Relaxed structures: MgO2

Biaxial strain was applied to MgO2 in the (001) plane. Positive strain is tensile. The atoms and the rest of the lattice relaxed, so that the only stress is the imposed one.

MgO2 (Pa-3), relaxed in PBEsol+D3(BJ) (our DFT code):
{"group": "Pa-3", "cell": {"a": 4.809}, "sites": [["Mg", "4a", 0, 0, 0], ["O", "8c", 0.0887, 0.5887, 0.9113]]}

MgO2 (Pa-3), relaxed in MS-PBEl (VASP):
{"group": "Pa-3", "cell": {"a": 4.889}, "sites": [["Mg", "4a", 0, 0, 0], ["O", "8c", 0.09, 0.59, 0.91]]}

MgO2 (Pa-3), -0.5% biaxial strain in the (001) plane, relaxed in r2SCAN (our DFT code):
{"group": "Pbca", "cell": {"a": 4.81, "b": 4.849, "c": 4.81}, "sites": [["Mg", "4a", 0, 0, 0], ["O", "8c", 0.0888, 0.5893, 0.9113]]}

MgO2 (Pa-3), -0.5% biaxial strain in the (001) plane, relaxed in PBEsol (VASP):
{"group": "Pbca", "cell": {"a": 4.812, "b": 4.851, "c": 4.812}, "sites": [["Mg", "4a", 0, 0, 0], ["O", "8c", 0.0888, 0.5894, 0.9112]]}

MgO2 (Pa-3), -0.5% biaxial strain in the (001) plane, relaxed in PBEsol+D3(BJ) (our DFT code):
{"group": "Pbca", "cell": {"a": 4.785, "b": 4.823, "c": 4.785}, "sites": [["Mg", "4a", 0, 0, 0], ["O", "8c", 0.0886, 0.5893, 0.9114]]}

MgO2 (Pa-3), -0.5% biaxial strain in the (001) plane, relaxed in MS-PBEl (VASP):
{"group": "Pbca", "cell": {"a": 4.864, "b": 4.904, "c": 4.864}, "sites": [["Mg", "4a", 0, 0, 0], ["O", "8c", 0.0899, 0.5905, 0.9101]]}

MgO2 (Pa-3), -1% biaxial strain in the (001) plane, relaxed in r2SCAN (our DFT code):
{"group": "Pbca", "cell": {"a": 4.786, "b": 4.864, "c": 4.786}, "sites": [["Mg", "4a", 0, 0, 0], ["O", "8c", 0.0887, 0.5899, 0.9114]]}

MgO2 (Pa-3), -1% biaxial strain in the (001) plane, relaxed in PBEsol+D3(BJ) (our DFT code):
{"group": "Pbca", "cell": {"a": 4.76, "b": 4.838, "c": 4.76}, "sites": [["Mg", "4a", 0, 0, 0], ["O", "8c", 0.0885, 0.5899, 0.9115]]}

MgO2 (Pa-3), -1% biaxial strain in the (001) plane, relaxed in MS-PBEl (VASP):
{"group": "Pbca", "cell": {"a": 4.84, "b": 4.92, "c": 4.84}, "sites": [["Mg", "4a", 0, 0, 0], ["O", "8c", 0.0899, 0.591, 0.9102]]}

MgO2 (Pa-3), -1.5% biaxial strain in the (001) plane, relaxed in r2SCAN (our DFT code):
{"group": "Pbca", "cell": {"a": 4.762, "b": 4.879, "c": 4.762}, "sites": [["Mg", "4a", 0, 0, 0], ["O", "8c", 0.0887, 0.5904, 0.9115]]}

MgO2 (Pa-3), -1.5% biaxial strain in the (001) plane, relaxed in PBEsol+D3(BJ) (our DFT code):
{"group": "Pbca", "cell": {"a": 4.736, "b": 4.853, "c": 4.736}, "sites": [["Mg", "4a", 0, 0, 0], ["O", "8c", 0.0884, 0.5905, 0.9117]]}

MgO2 (Pa-3), -1.5% biaxial strain in the (001) plane, relaxed in MS-PBEl (VASP):
{"group": "Pbca", "cell": {"a": 4.815, "b": 4.936, "c": 4.815}, "sites": [["Mg", "4a", 0, 0, 0], ["O", "8c", 0.0898, 0.5915, 0.9104]]}

MgO2 (Pa-3), -1.5% biaxial strain in the (001) plane, other dimensions held, relaxed in r2SCAN (our DFT code):
{"group": "Pbca", "cell": {"a": 4.762, "b": 4.834, "c": 4.762}, "sites": [["Mg", "4a", 0, 0, 0], ["O", "8c", 0.089, 0.5902, 0.9111]]}

MgO2 (Pa-3), -1.5% biaxial strain in the (001) plane, other dimensions held, relaxed in PBEsol (VASP):
{"group": "Pbca", "cell": {"a": 4.764, "b": 4.836, "c": 4.764}, "sites": [["Mg", "4a", 0, 0, 0], ["O", "8c", 0.089, 0.5903, 0.9111]]}

MgO2 (Pa-3), -1.5% biaxial strain in the (001) plane, other dimensions held, relaxed in PBEsol+D3(BJ) (our DFT code):
{"group": "Pbca", "cell": {"a": 4.736, "b": 4.809, "c": 4.736}, "sites": [["Mg", "4a", 0, 0, 0], ["O", "8c", 0.0888, 0.5902, 0.9113]]}

MgO2 (Pa-3), -1.5% biaxial strain in the (001) plane, other dimensions held, relaxed in MS-PBEl (VASP):
{"group": "Pbca", "cell": {"a": 4.815, "b": 4.888, "c": 4.815}, "sites": [["Mg", "4a", 0, 0, 0], ["O", "8c", 0.0902, 0.5913, 0.9099]]}
